Hexagonal Nd3Fe6Rh3Si5 from first principles

The starting structure is that of Ho3Rh9Sn3Si2 (P-62m), with Ho replaced by Nd, the Rh on one of its sites replaced by Fe, and Sn replaced by Si.

VASP relaxed the atoms and the lattice in PBE, with PBE PAW potentials (Si, Fe_pv, Rh_pv, Nd_3), a 520 eV cutoff, Gaussian smearing of 0.1 eV and 3×3×9 k-points along the computed cell's own vectors. The spins are collinear and spin–orbit coupling is left out, so no moment has an orbital part. An atom's moment is the part within a sphere round it, so the atoms' moments needn't add up to the cell's.

Computing times, on virtual CPUs of a shared Intel Xeon server
Method | k-points | Work | Runs | Total CPU time
PBE (VASP) | 3×3×9 | 1 cell of 17 atoms, relaxed | 4 | 3.3 h
A total includes any relaxation, mostly from another method's geometry, and further runs for band edges, spin states, other properties or references, whose cells and meshes can differ.

The 4f electrons of Nd are frozen in the core, as in Nd³⁺, so no computed moment includes theirs. By Hund's rules the free ion has 3.27 μB, from spin and orbit together, and a crystal's field can lower that. The PBE formation energy is against the pure elements, each relaxed by the same method, and has no fitted corrections. In a test on known compounds, such values lay typically 0.05 eV per atom from measured enthalpies, and over 0.18 in one case of ten. It doesn't show whether the crystal is stable against other compounds.

Property | Method and value
Net spin moment of the 17-atom cell, without the 4f electrons of Nd | PBE gives 0.09 μB
Formation energy | PBE gives −0.343 eV/atom
Volume | PBE gives 14.55 Å³ per atom

In PBE the state given has no atom with a moment of 0.1 μB or more, and no gap or one of under 0.1 eV. Its spins started with sizes of 3 μB on Fe. The crystal was first relaxed from a start with parallel spins, and two other patterns of signs were then tried at that geometry. Both ended with much the same moments as the first. An order that wasn't tried may lie lower. The relaxation kept the symmetry of the atoms and their starting spins. Any distortions of under 0.02 Å were then averaged out.

The crystal is hexagonal (P-62m). Its 17-atom cell in POSCAR format:
Nd3Fe6Rh3Si5
1.0
9.7071 0 0
-4.8536 8.4066 0
0 0 3.0313
Si Fe Rh Nd
5 6 3 3
Direct
0.3333 0.6667 0.5
0.6667 0.3333 0.5
0.7508 0 0.5
0 0.7508 0.5
0.2492 0.2492 0.5
0.8243 0.5337 0
0.4663 0.2906 0
0.7094 0.1757 0
0.2906 0.4663 0
0.1757 0.7094 0
0.5337 0.8243 0
0.1578 0 0
0 0.1578 0
0.8422 0.8422 0
0.4089 0 0.5
0 0.4089 0.5
0.5911 0.5911 0.5

Spin moments in μB, without the 4f electrons of Nd, in the same order of atoms:
PBE: 0.00 0.00 0.00 0.00 0.00 0.02 0.02 0.02 0.02 0.02 0.02 0.00 0.00 0.00 0.00 0.00 0.00